Relaxed structures: In2AlPSb2

In In2AlPSb2, one In atom in 16 (site 3 of 4) was replaced by Ga, Cd or Hg. All runs used one cell of 48 atoms, in which the atoms and the lattice relaxed.

In2AlPSb2 (P3m1), relaxed in r2SCAN:
{"group": "P3m1", "cell": {"a": 4.385, "c": 21.626}, "sites": [["Al", "1a", 0, 0, 0.9935], ["Al", "1b", "1/3", "2/3", 0.673], ["In", "1a", 0, 0, 0.502], ["In", "1b", "1/3", "2/3", 0.1672], ["In", "1c", "2/3", "1/3", 0.3197], ["In", "1c", "2/3", "1/3", 0.8474], ["P", "1b", "1/3", "2/3", 0.2851], ["P", "1c", "2/3", "1/3", 0.966], ["Sb", "1a", 0, 0, 0.1163], ["Sb", "1a", 0, 0, 0.6327], ["Sb", "1b", "1/3", "2/3", 0.796], ["Sb", "1c", "2/3", "1/3", 0.4509]]}

In2AlPSb2 (P3m1), relaxed in PBEsol:
{"group": "P3m1", "cell": {"a": 4.364, "c": 21.513}, "sites": [["Al", "1a", 0, 0, 0.0071], ["Al", "1b", "1/3", "2/3", 0.3269], ["In", "1a", 0, 0, 0.4981], ["In", "1b", "1/3", "2/3", 0.8327], ["In", "1c", "2/3", "1/3", 0.152], ["In", "1c", "2/3", "1/3", 0.6807], ["P", "1b", "1/3", "2/3", 0.7147], ["P", "1c", "2/3", "1/3", 0.0334], ["Sb", "1a", 0, 0, 0.3675], ["Sb", "1a", 0, 0, 0.8838], ["Sb", "1b", "1/3", "2/3", 0.2038], ["Sb", "1c", "2/3", "1/3", 0.5494]]}

In2AlPSb2 (P3m1), relaxed in HSE06:
{"group": "P3m1", "cell": {"a": 4.377, "c": 21.569}, "sites": [["Al", "1a", 0, 0, 0.9939], ["Al", "1b", "1/3", "2/3", 0.6728], ["In", "1a", 0, 0, 0.5018], ["In", "1b", "1/3", "2/3", 0.1669], ["In", "1c", "2/3", "1/3", 0.3209], ["In", "1c", "2/3", "1/3", 0.8465], ["P", "1b", "1/3", "2/3", 0.2853], ["P", "1c", "2/3", "1/3", 0.9656], ["Sb", "1a", 0, 0, 0.1166], ["Sb", "1a", 0, 0, 0.6325], ["Sb", "1b", "1/3", "2/3", 0.7958], ["Sb", "1c", "2/3", "1/3", 0.4515]]}

In2AlPSb2 (P3m1), relaxed in HISS:
{"group": "P3m1", "cell": {"a": 4.352, "c": 21.474}, "sites": [["Al", "1a", 0, 0, 0.006], ["Al", "1b", "1/3", "2/3", 0.3273], ["In", "1a", 0, 0, 0.4984], ["In", "1b", "1/3", "2/3", 0.8328], ["In", "1c", "2/3", "1/3", 0.1534], ["In", "1c", "2/3", "1/3", 0.6792], ["P", "1b", "1/3", "2/3", 0.7147], ["P", "1c", "2/3", "1/3", 0.0347], ["Sb", "1a", 0, 0, 0.3679], ["Sb", "1a", 0, 0, 0.883], ["Sb", "1b", "1/3", "2/3", 0.204], ["Sb", "1c", "2/3", "1/3", 0.5487]]}

Ga substituting for In (site 3 of 4) in In2AlPSb2 (P3m1), 1 in 16, relaxed in r2SCAN:
{"group": "P3m1", "cell": {"a": 8.746, "c": 21.554}, "sites": [["Al", "1a", 0, 0, 0.9934], ["Al", "1c", "2/3", "1/3", 0.6727], ["Al", "3d", 0.165, 0.33, 0.6709], ["Al", "3d", 0.5, 0.0001, 0.9934], ["Ga", "1a", 0, 0, 0.5002], ["In", "1b", "1/3", "2/3", 0.3201], ["In", "1b", "1/3", "2/3", 0.8455], ["In", "1c", "2/3", "1/3", 0.1695], ["In", "3d", 0.1666, 0.3333, 0.1677], ["In", "3d", 0.3314, 0.1657, 0.322], ["In", "3d", 0.3329, 0.1665, 0.8472], ["In", "3d", 0.5003, 0.0005, 0.5018], ["P", "1b", "1/3", "2/3", 0.965], ["P", "1c", "2/3", "1/3", 0.2883], ["P", "3d", 0.1665, 0.3331, 0.2858], ["P", "3d", 0.3332, 0.1666, 0.966], ["Sb", "1a", 0, 0, 0.1164], ["Sb", "1a", 0, 0, 0.6252], ["Sb", "1b", "1/3", "2/3", 0.451], ["Sb", "1c", "2/3", "1/3", 0.7958], ["Sb", "3d", 0.0001, 0.5, 0.6325], ["Sb", "3d", 0.1657, 0.3314, 0.7943], ["Sb", "3d", 0.3207, 0.1603, 0.4539], ["Sb", "3d", 0.5005, 0.0009, 0.1168]]}

Ga substituting for In (site 3 of 4) in In2AlPSb2 (P3m1), 1 in 16, relaxed in PBEsol:
{"group": "P3m1", "cell": {"a": 8.705, "c": 21.443}, "sites": [["Al", "1a", 0, 0, 0.993], ["Al", "1c", "2/3", "1/3", 0.6726], ["Al", "3d", 0, 0.5, 0.993], ["Al", "3d", 0.1648, 0.3296, 0.6709], ["Ga", "1a", 0, 0, 0.4999], ["In", "1b", "1/3", "2/3", 0.3199], ["In", "1b", "1/3", "2/3", 0.8458], ["In", "1c", "2/3", "1/3", 0.1696], ["In", "3d", 0.1667, 0.3333, 0.1677], ["In", "3d", 0.3315, 0.1657, 0.3217], ["In", "3d", 0.333, 0.1665, 0.8477], ["In", "3d", 0.5003, 0.0006, 0.5018], ["P", "1b", "1/3", "2/3", 0.9653], ["P", "1c", "2/3", "1/3", 0.2883], ["P", "3d", 0.1665, 0.3331, 0.2859], ["P", "3d", 0.3332, 0.1666, 0.9665], ["Sb", "1a", 0, 0, 0.1163], ["Sb", "1a", 0, 0, 0.6248], ["Sb", "1b", "1/3", "2/3", 0.4508], ["Sb", "1c", "2/3", "1/3", 0.796], ["Sb", "3d", 0.0002, 0.5001, 0.6324], ["Sb", "3d", 0.1657, 0.3313, 0.7946], ["Sb", "3d", 0.3209, 0.1604, 0.4536], ["Sb", "3d", 0.5005, 0.001, 0.1167]]}

Ga substituting for In (site 3 of 4) in In2AlPSb2 (P3m1), 1 in 16, relaxed in HSE06:
{"group": "P3m1", "cell": {"a": 8.731, "c": 21.511}, "sites": [["Al", "1a", 0, 0, 0.9938], ["Al", "1c", "2/3", "1/3", 0.6727], ["Al", "3d", 0.165, 0.33, 0.6709], ["Al", "3d", 0.5, 0, 0.9937], ["Ga", "1a", 0, 0, 0.5], ["In", "1b", "1/3", "2/3", 0.3208], ["In", "1b", "1/3", "2/3", 0.8446], ["In", "1c", "2/3", "1/3", 0.1689], ["In", "3d", 0.1666, 0.3332, 0.1674], ["In", "3d", 0.3315, 0.1657, 0.3226], ["In", "3d", 0.333, 0.1665, 0.8464], ["In", "3d", 0.5002, 0.0003, 0.502], ["P", "1b", "1/3", "2/3", 0.9645], ["P", "1c", "2/3", "1/3", 0.288], ["P", "3d", 0.1665, 0.3331, 0.2859], ["P", "3d", 0.3332, 0.1666, 0.9656], ["Sb", "1a", 0, 0, 0.1167], ["Sb", "1a", 0, 0, 0.6252], ["Sb", "1b", "1/3", "2/3", 0.4514], ["Sb", "1c", "2/3", "1/3", 0.7958], ["Sb", "3d", 0, 0.5, 0.6325], ["Sb", "3d", 0.1657, 0.3313, 0.7944], ["Sb", "3d", 0.3216, 0.1608, 0.4542], ["Sb", "3d", 0.5003, 0.0007, 0.117]]}

Ga substituting for In (site 3 of 4) in In2AlPSb2 (P3m1), 1 in 16, relaxed in HISS:
{"group": "P3m1", "cell": {"a": 8.681, "c": 21.411}, "sites": [["Al", "1a", 0, 0, 0.9939], ["Al", "1c", "2/3", "1/3", 0.6726], ["Al", "3d", 0.165, 0.33, 0.6708], ["Al", "3d", 0.5, 0, 0.9939], ["Ga", "1a", 0, 0, 0.4998], ["In", "1b", "1/3", "2/3", 0.3208], ["In", "1b", "1/3", "2/3", 0.8447], ["In", "1c", "2/3", "1/3", 0.1693], ["In", "3d", 0.1666, 0.3332, 0.1677], ["In", "3d", 0.3315, 0.1657, 0.3226], ["In", "3d", 0.333, 0.1665, 0.8465], ["In", "3d", 0.5002, 0.0004, 0.5017], ["P", "1b", "1/3", "2/3", 0.9643], ["P", "1c", "2/3", "1/3", 0.2881], ["P", "3d", 0.1665, 0.3331, 0.286], ["P", "3d", 0.3332, 0.1666, 0.9654], ["Sb", "1a", 0, 0, 0.117], ["Sb", "1a", 0, 0, 0.6248], ["Sb", "1b", "1/3", "2/3", 0.4513], ["Sb", "1c", "2/3", "1/3", 0.7959], ["Sb", "3d", 0, 0.5, 0.6321], ["Sb", "3d", 0.1657, 0.3314, 0.7945], ["Sb", "3d", 0.3214, 0.1607, 0.454], ["Sb", "3d", 0.5003, 0.0007, 0.1173]]}

Cd substituting for In (site 3 of 4) in In2AlPSb2 (P3m1), 1 in 16, spin-polarized, relaxed in r2SCAN:
{"group": "P3m1", "cell": {"a": 8.733, "c": 21.705}, "sites": [["Al", "1a", 0, 0, 0.9936], ["Al", "1c", "2/3", "1/3", 0.6719], ["Al", "3d", 0.1665, 0.3331, 0.673], ["Al", "3d", 0.5001, 0.0003, 0.9938], ["Cd", "1a", 0, 0, 0.5085], ["In", "1b", "1/3", "2/3", 0.3205], ["In", "1b", "1/3", "2/3", 0.8492], ["In", "1c", "2/3", "1/3", 0.1673], ["In", "3d", 0.1667, 0.3334, 0.1676], ["In", "3d", 0.3332, 0.1666, 0.8473], ["In", "3d", 0.3345, 0.1673, 0.3205], ["In", "3d", 0.5025, 0.0051, 0.5007], ["P", "1b", "1/3", "2/3", 0.9669], ["P", "1c", "2/3", "1/3", 0.2843], ["P", "3d", 0.1666, 0.3333, 0.2849], ["P", "3d", 0.3334, 0.1667, 0.9657], ["Sb", "1a", 0, 0, 0.1159], ["Sb", "1a", 0, 0, 0.6351], ["Sb", "1b", "1/3", "2/3", 0.4512], ["Sb", "1c", "2/3", "1/3", 0.7949], ["Sb", "3d", 0, 0.5, 0.1159], ["Sb", "3d", 0.0004, 0.5002, 0.6315], ["Sb", "3d", 0.1677, 0.3354, 0.7958], ["Sb", "3d", 0.3242, 0.1621, 0.4503]]}

Cd substituting for In (site 3 of 4) in In2AlPSb2 (P3m1), 1 in 16, spin-polarized, relaxed in PBEsol:
{"group": "P3m1", "cell": {"a": 8.687, "c": 21.627}, "sites": [["Al", "1a", 0, 0, 0.9928], ["Al", "1c", "2/3", "1/3", 0.672], ["Al", "3d", 0.1669, 0.3337, 0.6731], ["Al", "3d", 0.5002, 0.0005, 0.9931], ["Cd", "1a", 0, 0, 0.5093], ["In", "1b", "1/3", "2/3", 0.3202], ["In", "1b", "1/3", "2/3", 0.8501], ["In", "1c", "2/3", "1/3", 0.1678], ["In", "3d", 0.1667, 0.3334, 0.1679], ["In", "3d", 0.3331, 0.1666, 0.848], ["In", "3d", 0.3342, 0.1671, 0.3201], ["In", "3d", 0.5029, 0.0059, 0.5004], ["P", "1b", "1/3", "2/3", 0.9676], ["P", "1c", "2/3", "1/3", 0.2847], ["P", "3d", 0.1667, 0.3333, 0.2849], ["P", "3d", 0.3334, 0.1667, 0.966], ["Sb", "1a", 0, 0, 0.1156], ["Sb", "1a", 0, 0, 0.6352], ["Sb", "1b", "1/3", "2/3", 0.4509], ["Sb", "1c", "2/3", "1/3", 0.7951], ["Sb", "3d", 0.0003, 0.5001, 0.631], ["Sb", "3d", 0.1679, 0.3357, 0.796], ["Sb", "3d", 0.322, 0.161, 0.45], ["Sb", "3d", 0.5001, 0.0002, 0.1157]]}

Hg substituting for In (site 3 of 4) in In2AlPSb2 (P3m1), 1 in 16, spin-polarized, relaxed in r2SCAN:
{"group": "P3m1", "cell": {"a": 8.735, "c": 21.698}, "sites": [["Al", "1a", 0, 0, 0.9934], ["Al", "1c", "2/3", "1/3", 0.6725], ["Al", "3d", 0.167, 0.3341, 0.6734], ["Al", "3d", 0.5001, 0.0003, 0.9936], ["Hg", "1a", 0, 0, 0.5101], ["In", "1b", "1/3", "2/3", 0.3198], ["In", "1b", "1/3", "2/3", 0.8489], ["In", "1c", "2/3", "1/3", 0.167], ["In", "3d", 0.1667, 0.3334, 0.1671], ["In", "3d", 0.3333, 0.1667, 0.8472], ["In", "3d", 0.3341, 0.1671, 0.32], ["In", "3d", 0.5017, 0.0034, 0.5013], ["P", "1b", "1/3", "2/3", 0.9668], ["P", "1c", "2/3", "1/3", 0.2843], ["P", "3d", 0.1666, 0.3332, 0.2846], ["P", "3d", 0.3334, 0.1667, 0.9656], ["Sb", "1a", 0, 0, 0.1158], ["Sb", "1a", 0, 0, 0.6356], ["Sb", "1b", "1/3", "2/3", 0.4507], ["Sb", "1c", "2/3", "1/3", 0.7951], ["Sb", "3d", 0.0001, 0.5001, 0.6317], ["Sb", "3d", 0.1676, 0.3351, 0.796], ["Sb", "3d", 0.3246, 0.1623, 0.4503], ["Sb", "3d", 0.5, 0.0001, 0.1158]]}

Hg substituting for In (site 3 of 4) in In2AlPSb2 (P3m1), 1 in 16, spin-polarized, relaxed in PBEsol:
{"group": "P3m1", "cell": {"a": 8.69, "c": 21.618}, "sites": [["Al", "1a", 0, 0, 0.9928], ["Al", "1c", "2/3", "1/3", 0.6723], ["Al", "3d", 0.1673, 0.3346, 0.6733], ["Al", "3d", 0.5002, 0.0004, 0.993], ["Hg", "1a", 0, 0, 0.5103], ["In", "1b", "1/3", "2/3", 0.3197], ["In", "1b", "1/3", "2/3", 0.8499], ["In", "1c", "2/3", "1/3", 0.1676], ["In", "3d", 0.1667, 0.3334, 0.1675], ["In", "3d", 0.3332, 0.1666, 0.8479], ["In", "3d", 0.3339, 0.1669, 0.3198], ["In", "3d", 0.5023, 0.0045, 0.5007], ["P", "1b", "1/3", "2/3", 0.9675], ["P", "1c", "2/3", "1/3", 0.2847], ["P", "3d", 0.1666, 0.3333, 0.2847], ["P", "3d", 0.3334, 0.1667, 0.966], ["Sb", "1a", 0, 0, 0.1155], ["Sb", "1a", 0, 0, 0.6357], ["Sb", "1b", "1/3", "2/3", 0.4505], ["Sb", "1c", "2/3", "1/3", 0.7953], ["Sb", "3d", 0, 0.5, 0.6312], ["Sb", "3d", 0.1678, 0.3355, 0.7961], ["Sb", "3d", 0.3225, 0.1612, 0.4501], ["Sb", "3d", 0.5001, 0.0003, 0.1157]]}
